Relaxed structures: Co4Ni3Ga

Biaxial strain was applied to Co4Ni3Ga in the (001) plane. Positive strain is tensile. The atoms and the rest of the lattice relaxed, so that the only stress is the imposed one.

Co4Ni3Ga (I4/mmm), -1% biaxial strain in the (001) plane, spin-polarized, relaxed in PBEsol (VASP):
{"group": "I4/mmm", "cell": {"a": 3.42, "c": 14.48}, "sites": [["Co", "8g", 0, 0.5, 0.1289], ["Ga", "2b", 0, 0, 0.5], ["Ni", "2a", 0, 0, 0], ["Ni", "4e", 0, 0, 0.2511]]}

Co4Ni3Ga (I4/mmm), -0.5% biaxial strain in the (001) plane, spin-polarized, relaxed in PBEsol (VASP):
{"group": "I4/mmm", "cell": {"a": 3.438, "c": 14.397}, "sites": [["Co", "8g", 0, 0.5, 0.1289], ["Ga", "2b", 0, 0, 0.5], ["Ni", "2a", 0, 0, 0], ["Ni", "4e", 0, 0, 0.2511]]}

Co4Ni3Ga (I4/mmm), +0.5% biaxial strain in the (001) plane, spin-polarized, relaxed in PBEsol (VASP):
{"group": "I4/mmm", "cell": {"a": 3.472, "c": 14.223}, "sites": [["Co", "8g", 0, 0.5, 0.1289], ["Ga", "2b", 0, 0, 0.5], ["Ni", "2a", 0, 0, 0], ["Ni", "4e", 0, 0, 0.2512]]}

Co4Ni3Ga (I4/mmm), +1% biaxial strain in the (001) plane, spin-polarized, relaxed in PBEsol (VASP):
{"group": "I4/mmm", "cell": {"a": 3.489, "c": 14.136}, "sites": [["Co", "8g", 0, 0.5, 0.1288], ["Ga", "2b", 0, 0, 0.5], ["Ni", "2a", 0, 0, 0], ["Ni", "4e", 0, 0, 0.2512]]}

Co4Ni3Ga (I4/mmm), +1% biaxial strain in the (001) plane, other dimensions held, spin-polarized, relaxed in PBEsol (VASP):
{"group": "I4/mmm", "cell": {"a": 3.489, "c": 14.31}, "sites": [["Co", "8g", 0, 0.5, 0.129], ["Ga", "2b", 0, 0, 0.5], ["Ni", "2a", 0, 0, 0], ["Ni", "4e", 0, 0, 0.2512]]}
